Relaxed structures: Pd3In

The outermost plane of In on both faces of a (100) film of Pd3In was replaced by Mg, Ta or Tl. The film has 16 atoms in its cell. They relaxed, at the in-plane lattice that an earlier step gave it.

A (100) film of Pd3In, about 8 Å thick ({110} on the underlying tetragonal axes), relaxed in PBEsol (GPAW):
16
Lattice="7.4947 0 0 0 4.085 0 0 0 19.1307" pbc="T T F"
In 3.747 2.043 6.494
Pd 1.92 0 6.56
Pd 5.575 0 6.56
Pd 0 2.043 6.57
In 0 0 8.513
Pd 3.747 0 8.555
Pd 1.888 2.043 8.552
Pd 5.607 2.043 8.552
Pd 1.859 0 10.578
Pd 5.635 0 10.578
Pd 0 2.043 10.576
In 3.747 2.043 10.617
In 0 0 12.637
Pd 3.747 0 12.56
Pd 1.827 2.043 12.571
Pd 5.667 2.043 12.571

A (100) film of Pd3In, about 8 Å thick ({110} on the underlying tetragonal axes), with Mg for the outermost In, relaxed in PBEsol (GPAW):
16
Lattice="7.4947 0 0 0 4.085 0 0 0 19.1356" pbc="T T F"
Pd 1.823 0 6.61
Pd 5.671 0 6.61
Pd 0 2.043 6.577
Mg 3.747 2.043 6.554
Pd 3.747 0 8.49
Pd 1.883 2.043 8.536
Pd 5.612 2.043 8.536
In 0 0 8.6
In 3.747 2.043 10.535
Pd 1.865 0 10.599
Pd 5.63 0 10.599
Pd 0 2.043 10.645
Pd 1.924 2.043 12.526
Pd 5.571 2.043 12.526
Mg 0 0 12.581
Pd 3.747 0 12.558

A (100) film of Pd3In, about 8 Å thick ({110} on the underlying tetragonal axes), with Ta for the outermost In, relaxed in PBEsol (GPAW):
16
Lattice="7.4947 0 0 0 4.085 0 0 0 19.1356" pbc="T T F"
Pd 2.048 0 6.462
Pd 5.447 0 6.462
Pd 0 2.043 6.482
Ta 3.747 2.043 6.806
In 0 0 8.405
Pd 3.747 0 8.515
Pd 1.872 2.043 8.542
Pd 5.623 2.043 8.542
Pd 1.876 0 10.594
Pd 5.619 0 10.594
Pd 0 2.043 10.621
In 3.747 2.043 10.731
Ta 0 0 12.33
Pd 3.747 0 12.654
Pd 1.699 2.043 12.673
Pd 5.795 2.043 12.673

A (100) film of Pd3In, about 8 Å thick ({110} on the underlying tetragonal axes), with Tl for the outermost In, relaxed in PBEsol (GPAW):
16
Lattice="7.4947 0 0 0 4.085 0 0 0 19.1356" pbc="T T F"
Tl 3.747 2.043 6.348
Pd 1.878 0 6.582
Pd 5.616 0 6.582
Pd 0 2.043 6.579
In 0 0 8.546
Pd 3.747 0 8.554
Pd 1.894 2.043 8.553
Pd 5.601 2.043 8.553
Pd 1.853 0 10.583
Pd 5.641 0 10.583
Pd 0 2.043 10.582
In 3.747 2.043 10.589
Pd 3.747 0 12.557
Pd 1.869 2.043 12.554
Pd 5.626 2.043 12.554
Tl 0 0 12.788
